Relaxed structures: PbBPO5

Biaxial strain was applied to PbBPO5 in the (10-10) plane. Positive strain is tensile. The atoms and the rest of the lattice relaxed, so that the only stress is the imposed one.

PbBPO5 (P3121), relaxed in r2SCAN (VASP):
{"group": "P3_121", "cell": {"a": 6.921, "c": 6.88}, "sites": [["B", "3a", 0, 0.0981, "2/3"], ["O", "3b", 0, 0.0439, "1/6"], ["O", "6c", 0.1377, 0.5551, 0.0233], ["O", "6c", 0.1475, 0.8141, 0.293], ["P", "3b", 0, 0.5987, "1/6"], ["Pb", "3a", 0, 0.6094, "2/3"]]}

PbBPO5 (P3121), -1.2% biaxial strain in the (10-10) plane, relaxed in r2SCAN (VASP):
{"group": "C2", "cell": {"a": 12.1, "b": 6.838, "c": 6.797, "beta": 90.04}, "sites": [["B", "2b", 0, 0.9022, 0.5], ["B", "4c", 0.0495, 0.0495, 0.8347], ["O", "2a", 0, 0.9535, 0], ["O", "4c", 0.0212, 0.0246, 0.333], ["O", "4c", 0.0662, 0.518, 0.1481], ["O", "4c", 0.075, 0.2615, 0.8767], ["O", "4c", 0.0927, 0.7585, 0.5388], ["O", "4c", 0.1663, 0.9814, 0.7936], ["O", "4c", 0.2096, 0.3442, 0.4768], ["O", "4c", 0.2203, 0.6367, 0.8122], ["P", "2a", 0, 0.4046, 0], ["P", "4c", 0.1997, 0.7978, 0.6664], ["Pb", "2b", 0, 0.3894, 0.5], ["Pb", "4c", 0.1956, 0.8029, 0.1676]]}

PbBPO5 (P3121), -1.2% biaxial strain in the (10-10) plane, relaxed in PBEsol (GPAW):
{"group": "C2", "cell": {"a": 12.105, "b": 6.841, "c": 6.782, "beta": 90.02}, "sites": [["B", "2b", 0, 0.9013, 0.5], ["B", "4c", 0.0502, 0.0502, 0.8348], ["O", "2a", 0, 0.9533, 0], ["O", "4c", 0.0211, 0.0251, 0.333], ["O", "4c", 0.0662, 0.5204, 0.152], ["O", "4c", 0.0763, 0.2619, 0.8754], ["O", "4c", 0.0924, 0.757, 0.5369], ["O", "4c", 0.1671, 0.9829, 0.7953], ["O", "4c", 0.2082, 0.3428, 0.4805], ["O", "4c", 0.2213, 0.6352, 0.816], ["P", "2a", 0, 0.4063, 0], ["P", "4c", 0.2004, 0.7969, 0.6663], ["Pb", "2b", 0, 0.3857, 0.5], ["Pb", "4c", 0.1941, 0.8042, 0.1674]]}

PbBPO5 (P3121), +1.2% biaxial strain in the (10-10) plane, relaxed in r2SCAN (VASP):
{"group": "C2", "cell": {"a": 11.887, "b": 7.004, "c": 6.963, "beta": 90.01}, "sites": [["B", "2b", 0, 0.0983, 0.5], ["B", "4c", 0.0486, 0.9515, 0.1678], ["O", "2a", 0, 0.0417, 0], ["O", "4c", 0.0227, 0.9806, 0.6665], ["O", "4c", 0.0714, 0.4903, 0.8614], ["O", "4c", 0.0724, 0.7423, 0.129], ["O", "4c", 0.0931, 0.2393, 0.4583], ["O", "4c", 0.167, 0.02, 0.2072], ["O", "4c", 0.2079, 0.6514, 0.5241], ["O", "4c", 0.2241, 0.3575, 0.1921], ["P", "2a", 0, 0.6019, 0], ["P", "4c", 0.2015, 0.1992, 0.3328], ["Pb", "2b", 0, 0.6073, 0.5], ["Pb", "4c", 0.1948, 0.1934, 0.8344]]}

PbBPO5 (P3121), +1.2% biaxial strain in the (10-10) plane, relaxed in PBEsol (GPAW):
{"group": "C2", "cell": {"a": 11.895, "b": 7.007, "c": 6.947, "beta": 90.02}, "sites": [["B", "2a", 0, 0.9001, 0], ["B", "4c", 0.0492, 0.0491, 0.3321], ["O", "2b", 0, 0.9584, 0.5], ["O", "4c", 0.0228, 0.0188, 0.8335], ["O", "4c", 0.0715, 0.5122, 0.6424], ["O", "4c", 0.0734, 0.2581, 0.369], ["O", "4c", 0.0927, 0.7585, 0.0402], ["O", "4c", 0.1677, 0.9814, 0.2946], ["O", "4c", 0.2069, 0.3476, 0.9797], ["O", "4c", 0.2254, 0.6412, 0.3118], ["P", "2b", 0, 0.3997, 0.5], ["P", "4c", 0.2023, 0.8, 0.1673], ["Pb", "2a", 0, 0.39, 0], ["Pb", "4c", 0.1928, 0.809, 0.6661]]}

PbBPO5 (P3121), +2.4% biaxial strain in the (10-10) plane, relaxed in r2SCAN (VASP):
{"group": "C2", "cell": {"a": 11.794, "b": 7.087, "c": 7.045, "beta": 90.0}, "sites": [["B", "2a", 0, 0.9013, 0], ["B", "4c", 0.0481, 0.0479, 0.3309], ["O", "2b", 0, 0.9601, 0.5], ["O", "4c", 0.0236, 0.0163, 0.8336], ["O", "4c", 0.0708, 0.2556, 0.3683], ["O", "4c", 0.0741, 0.5057, 0.6335], ["O", "4c", 0.0933, 0.7617, 0.0432], ["O", "4c", 0.1671, 0.9793, 0.2927], ["O", "4c", 0.2071, 0.3509, 0.9744], ["O", "4c", 0.2255, 0.6452, 0.3061], ["P", "2b", 0, 0.3947, 0.5], ["P", "4c", 0.2023, 0.8023, 0.1678], ["Pb", "2a", 0, 0.3965, 0], ["Pb", "4c", 0.194, 0.809, 0.6642]]}

PbBPO5 (P3121), +2.4% biaxial strain in the (10-10) plane, relaxed in PBEsol (GPAW):
{"group": "C2", "cell": {"a": 11.795, "b": 7.09, "c": 7.029, "beta": 90.08}, "sites": [["B", "2a", 0, 0.8987, 0], ["B", "4c", 0.0485, 0.0481, 0.3307], ["O", "2b", 0, 0.9602, 0.5], ["O", "4c", 0.024, 0.0142, 0.8335], ["O", "4c", 0.0714, 0.2557, 0.3656], ["O", "4c", 0.0744, 0.508, 0.637], ["O", "4c", 0.093, 0.7584, 0.042], ["O", "4c", 0.1677, 0.9802, 0.2944], ["O", "4c", 0.2062, 0.351, 0.9787], ["O", "4c", 0.2278, 0.6439, 0.3093], ["P", "2b", 0, 0.396, 0.5], ["P", "4c", 0.2033, 0.8015, 0.168], ["Pb", "2a", 0, 0.3968, 0], ["Pb", "4c", 0.192, 0.8133, 0.6659]]}

PbBPO5 (P3121), +2.4% biaxial strain in the (10-10) plane, other dimensions held, relaxed in r2SCAN (VASP):
{"group": "C2", "cell": {"a": 11.987, "b": 7.087, "c": 7.045, "beta": 90.0}, "sites": [["B", "2a", 0, 0.0974, 0], ["B", "4c", 0.0482, 0.9518, 0.6681], ["O", "2b", 0, 0.0402, 0.5], ["O", "4c", 0.022, 0.9815, 0.1665], ["O", "4c", 0.0707, 0.7441, 0.6303], ["O", "4c", 0.0724, 0.4939, 0.3655], ["O", "4c", 0.0933, 0.2356, 0.9594], ["O", "4c", 0.1655, 0.0212, 0.7061], ["O", "4c", 0.2085, 0.6489, 0.0283], ["O", "4c", 0.222, 0.3559, 0.6948], ["P", "2b", 0, 0.605, 0.5], ["P", "4c", 0.2004, 0.1975, 0.8327], ["Pb", "2a", 0, 0.6103, 0], ["Pb", "4c", 0.1932, 0.1931, 0.3363]]}

PbBPO5 (P3121), +2.4% biaxial strain in the (10-10) plane, other dimensions held, relaxed in PBEsol (GPAW):
{"group": "C2", "cell": {"a": 11.992, "b": 7.09, "c": 7.029, "beta": 90.0}, "sites": [["B", "2a", 0, 0.0994, 0], ["B", "4c", 0.0489, 0.9514, 0.6681], ["O", "2b", 0, 0.0401, 0.5], ["O", "4c", 0.0222, 0.9827, 0.1667], ["O", "4c", 0.0717, 0.7442, 0.6323], ["O", "4c", 0.0722, 0.4916, 0.3614], ["O", "4c", 0.0929, 0.2381, 0.9612], ["O", "4c", 0.1662, 0.0204, 0.7044], ["O", "4c", 0.2075, 0.6496, 0.0238], ["O", "4c", 0.2239, 0.3577, 0.6921], ["P", "2b", 0, 0.6036, 0.5], ["P", "4c", 0.2013, 0.1985, 0.8328], ["Pb", "2a", 0, 0.6124, 0], ["Pb", "4c", 0.1907, 0.1878, 0.3341]]}
